Monoclinic Al2Ga4Te3S3 from first principles

This crystal was derived from In2Ga4Te3S3 (Cm; itself made from GaTe by substitution) by replacing In by Al.

How was it computed?
HSE06+D3: hybrid DFT (VASP), gave the structure
r2SCAN+D3(BJ): meta-GGA DFT (VASP), relaxed for itself
PET-OMat-S+D3(BJ): machine-learned potential, relaxed for itself

Computing times, on virtual CPUs of a shared Intel Xeon server
Method | k-points | One run
HSE06+D3 (VASP) | 4×4×2 | not given
r2SCAN+D3(BJ) (VASP) | 7×7×3 | not given
rSCAN (GPAW) | 7×7×3 | 16 min on 6 CPUs
SCAN+rVV10 (VASP) | 7×7×3 | not given
HSE12s (VASP) | 4×4×2 | not given
PET-OMat-S+D3(BJ) | n/a | under 1 s on 1 CPU
One run is the wall time to compute the 12-atom cell from scratch, at fixed geometry with those k-points, plus any analysis of its bands, orbitals and charges, which differs between methods. Semilocal runs correct the energies, forces and stresses of HSE06+D3 (VASP) for a coarse k-mesh, and a single run's time leaves them out.

Spin-orbit coupling is left out of the properties listed below, though the crystal holds Te. The formation energy's elemental references include the S8 molecule. HSE06+D3 (VASP): In tests on layered crystals, this functional mostly had a layer's own lattice within 1%, but put the layers 2 to 3% too far apart. The HSE06+D3 k-mesh is coarse, which can put its gap about 0.05 eV off.

Where are the atoms?
The crystal is monoclinic (Cm). Its primitive cell in POSCAR format:
Al2Ga4Te3S3
1.0
-3.843 0 0
1.9215 -2.2834 8.2187
0 10.075 -0.3409
S Ga Al Te
3 4 2 3
Direct
0.8306 0.6611 0.9194
0.1693 0.3385 0.6609
0.5627 0.1255 0.3475
0.2455 0.4911 0.3016
0.757 0.5139 0.6817
0.5502 0.1004 0.1073
0.4154 0.8308 0.931
0.1417 0.2835 0.4272
0.8694 0.7388 0.5729
0.1387 0.2774 0.0444
0.8521 0.7043 0.3059
0.4674 0.9348 0.7002

What does the calculation predict?
Property | HSE06+D3 | r2SCAN+D3(BJ) | PET-OMat-S+D3(BJ)
Band gap (eV) | 2.35 | 1.78 | n/a
Formation energy (eV/atom) | n/a | −0.631 | −0.528
Volume per atom (Å³) | 26.27 | 25.52 | 25.08
Bulk modulus (GPa) | n/a | n/a | 26
Harmonic-mean electron mass (m_e) | n/a | 0.305 | n/a

In HSE06+D3 the gap is indirect; the valence edge is mainly Te p and S p.

What is known of its stability?
At 0 K, PET-OMat-S+D3(BJ) finds no imaginary vibration in a supercell of 24 atoms.